Relaxed structures: PbSrTi2O6

Shear strain was applied to PbSrTi2O6 between [110] and [001]. The strain is the decrease of the right angle between them, in hundredths of a radian. Only the atoms relaxed in the strained cells.

PbSrTi2O6 (P4/mmm), +1.5% shear strain between [110] and [001], relaxed in PBE (GPAW) (doubtful):
{"group": "C2/m", "cell": {"a": 5.593, "b": 5.593, "c": 7.916, "beta": 90.86}, "sites": [["O", "2b", 0, 0.5, 0], ["O", "2d", 0, 0.5, 0.5], ["O", "8j", 0.248, 0.25, 0.2551], ["Pb", "2a", 0, 0, 0], ["Sr", "2c", 0, 0, 0.5], ["Ti", "4i", 0.0017, 0.5, 0.2517]]}

PbSrTi2O6 (P4/mmm), +3% shear strain between [110] and [001], relaxed in PBE (GPAW):
{"group": "C2/m", "cell": {"a": 5.593, "b": 5.593, "c": 7.917, "beta": 91.72}, "sites": [["O", "2b", 0, 0.5, 0], ["O", "2d", 0, 0.5, 0.5], ["O", "8j", 0.2457, 0.25, 0.2552], ["Pb", "2a", 0, 0, 0], ["Sr", "2c", 0, 0, 0.5], ["Ti", "4i", 0.0037, 0.5, 0.2517]]}

PbSrTi2O6 (P4/mmm), +4.5% shear strain between [110] and [001], relaxed in PBE (GPAW):
{"group": "C2/m", "cell": {"a": 5.594, "b": 5.593, "c": 7.918, "beta": 92.58}, "sites": [["O", "2b", 0, 0.5, 0], ["O", "2d", 0, 0.5, 0.5], ["O", "8j", 0.2445, 0.2498, 0.2555], ["Pb", "2a", 0, 0, 0], ["Sr", "2c", 0, 0, 0.5], ["Ti", "4i", 0.0047, 0.5, 0.2519]]}
